Relaxed structures: ZrNb2Ti3Ge2Si

In ZrNb2Ti3Ge2Si, every Nb atom was replaced by V, Hf or Ta. Each began in the structure of ZrNb2Ti3Ge2Si, and the atoms and the lattice relaxed within its symmetry.

ZrNb2Ti3Ge2Si (Amm2), relaxed in rSCAN (GPAW):
{"group": "Amm2", "cell": {"a": 3.654, "b": 11.966, "c": 6.869}, "sites": [["Ge", "4e", 0.5, 0.1699, 0.4982], ["Nb", "4d", 0, 0.2028, 0.2005], ["Si", "2a", 0, 0, 0.0051], ["Ti", "2b", 0.5, 0, 0.2502], ["Ti", "4e", 0.5, 0.1238, 0.8778], ["Zr", "2a", 0, 0, 0.5917]]}

ZrV2Ti3Ge2Si (Amm2), relaxed in PBEsol (GPAW):
{"group": "Amm2", "cell": {"a": 3.521, "b": 11.812, "c": 6.748}, "sites": [["Ge", "4e", 0.5, 0.1735, 0.4971], ["Si", "2a", 0, 0, 0.0095], ["Ti", "2b", 0.5, 0, 0.2567], ["Ti", "4e", 0.5, 0.1258, 0.8766], ["V", "4d", 0, 0.2003, 0.197], ["Zr", "2a", 0, 0, 0.5924]]}

Hf2ZrTi3Ge2Si (Amm2), relaxed in PBEsol (GPAW):
{"group": "Amm2", "cell": {"a": 3.671, "b": 12.116, "c": 6.985}, "sites": [["Ge", "4e", 0.5, 0.1673, 0.4997], ["Hf", "4d", 0, 0.2014, 0.2009], ["Si", "2a", 0, 0, 0.0013], ["Ti", "2b", 0.5, 0, 0.2466], ["Ti", "4e", 0.5, 0.1228, 0.8774], ["Zr", "2a", 0, 0, 0.5961]]}

ZrTa2Ti3Ge2Si (Amm2), relaxed in PBEsol (GPAW):
{"group": "Amm2", "cell": {"a": 3.62, "b": 11.893, "c": 6.813}, "sites": [["Ge", "4e", 0.5, 0.1701, 0.4983], ["Si", "2a", 0, 0, 0.006], ["Ta", "4d", 0, 0.2024, 0.2001], ["Ti", "2b", 0.5, 0, 0.2516], ["Ti", "4e", 0.5, 0.1238, 0.8773], ["Zr", "2a", 0, 0, 0.5911]]}

ZrTa2Ti3Ge2Si (Amm2), relaxed in rSCAN (GPAW):
{"group": "Amm2", "cell": {"a": 3.653, "b": 11.93, "c": 6.844}, "sites": [["Ge", "4e", 0.5, 0.1704, 0.4981], ["Si", "2a", 0, 0, 0.0064], ["Ta", "4d", 0, 0.2023, 0.1998], ["Ti", "2b", 0.5, 0, 0.2508], ["Ti", "4e", 0.5, 0.1234, 0.8778], ["Zr", "2a", 0, 0, 0.5913]]}

Hf2ZrTi3Ge2Si (Amm2), held on the lattice of ZrNb2Ti3Ge2Si, relaxed in r2SCAN (VASP):
{"group": "Amm2", "cell": {"a": 3.659, "b": 11.982, "c": 6.878}, "sites": [["Ge", "4e", 0.5, 0.1681, 0.4993], ["Hf", "4d", 0, 0.2018, 0.2012], ["Si", "2a", 0, 0, 0.0024], ["Ti", "2b", 0.5, 0, 0.2465], ["Ti", "4e", 0.5, 0.1221, 0.8777], ["Zr", "2a", 0, 0, 0.5947]]}

Hf2ZrTi3Ge2Si (Amm2), held on the lattice of ZrNb2Ti3Ge2Si, relaxed in PBEsol (GPAW):
{"group": "Amm2", "cell": {"a": 3.618, "b": 11.923, "c": 6.828}, "sites": [["Ge", "4e", 0.5, 0.1675, 0.4996], ["Hf", "4d", 0, 0.2018, 0.2011], ["Si", "2a", 0, 0, 0.0017], ["Ti", "2b", 0.5, 0, 0.248], ["Ti", "4e", 0.5, 0.123, 0.8771], ["Zr", "2a", 0, 0, 0.5947]]}
